Relaxed structures: Ta2O5

The crystal structure of Ta2O5 was changed from Pmm2 to P2/m or I4/mmm. The composition was held, and the atoms and the lattice relaxed within each structure's symmetry.

Ta2O5 (Pmm2), unstable to distortion according to a learned potential, relaxed in PBE (CP2K):
{"group": "Pmm2", "cell": {"a": 3.835, "b": 7.373, "c": 6.191}, "sites": [["O", "1a", 0, 0, 0.1221], ["O", "1b", 0, 0.5, 0.8729], ["O", "1c", 0.5, 0, 0.4373], ["O", "1d", 0.5, 0.5, 0.5642], ["O", "2g", 0, 0.1774, 0.6996], ["O", "2g", 0, 0.3073, 0.3237], ["O", "2h", 0.5, 0.2615, 0.0152], ["Ta", "1a", 0, 0, 0.4689], ["Ta", "1b", 0, 0.5, 0.5302], ["Ta", "2g", 0, 0.2507, 0.0008]]}
